Relaxed structures: Ga2AlAs3

In Ga2AlAs3, one As atom in 15 (next to 2 Al and 2 Ga) was replaced by Ge or Te. All runs used one cell of 30 atoms, in which the atoms and the lattice relaxed.

Ge substituting for As (next to 2 Al and 2 Ga) in Ga2AlAs3 (Imm2), 1 in 15, relaxed in PBE (GPAW):
30
Lattice="-6.1159 -6.0982 -2.8965 -6.1159 6.0982 -2.8965 8.1414 0 -5.7649" pbc="T T T"
As -2.061 0 -10.12
Ga -2.058 -2.029 -8.657
Ga -2.058 2.029 -8.657
As -4.108 -2.027 -7.224
As -0.007 -2.017 -7.226
As 4.076 -2.028 -7.2
As -4.108 2.027 -7.224
As -0.007 2.017 -7.226
As 4.076 2.028 -7.2
Ga -4.078 -4.065 -5.778
Ga -0.019 -4.056 -5.783
Al -8.167 0 -5.779
Al -4.087 0 -5.774
Al 0.001 0 -5.76
Al 4.083 0 -5.763
Ga -4.078 4.065 -5.778
Ga -0.019 4.056 -5.783
As -6.137 0 -4.351
Ge -2.056 0 -4.374
As -6.12 -4.067 -4.331
As -2.046 -4.07 -4.32
As 2.046 0 -4.343
As 6.113 0 -4.334
As -6.12 4.067 -4.331
As -2.046 4.07 -4.32
Ga -6.096 -2.031 -2.892
Ga -2.029 -1.984 -2.913
Ga -6.096 2.031 -2.892
Ga -2.029 1.984 -2.913
Al 0.004 0 -0.003

Te substituting for As (next to 2 Al and 2 Ga) in Ga2AlAs3 (Imm2), 1 in 15, relaxed in PBE (GPAW):
30
Lattice="-6.1767 -6.157 -2.8978 -6.1767 6.157 -2.8978 8.2431 0 -5.8115" pbc="T T T"
Al -4.121 0 -11.589
As -2.06 0 -10.188
Ga -2.064 -2.03 -8.707
Ga -2.064 2.03 -8.707
As -4.123 -2.055 -7.266
As 0.011 -2.057 -7.283
As -4.123 2.055 -7.266
As 0.011 2.057 -7.283
As 4.102 -2.044 -7.218
As 4.102 2.044 -7.218
Al -4.286 0 -5.907
Al 0.171 0 -5.924
Ga -4.12 -4.099 -5.808
Ga 0.007 -4.097 -5.815
Al -8.252 0 -5.797
Al 4.154 0 -5.787
Ga -4.12 4.099 -5.808
Ga 0.007 4.097 -5.815
As -2.056 -4.15 -4.369
As -6.211 0 -4.354
Te -2.053 0 -4.362
As 2.1 0 -4.37
As 6.193 0 -4.367
As -2.056 4.15 -4.369
As -6.146 -4.121 -4.325
As -6.146 4.121 -4.325
Ga -6.163 -2.062 -2.899
Ga -6.163 2.062 -2.899
Ga -2.062 -2.245 -2.766
Ga -2.062 2.245 -2.766
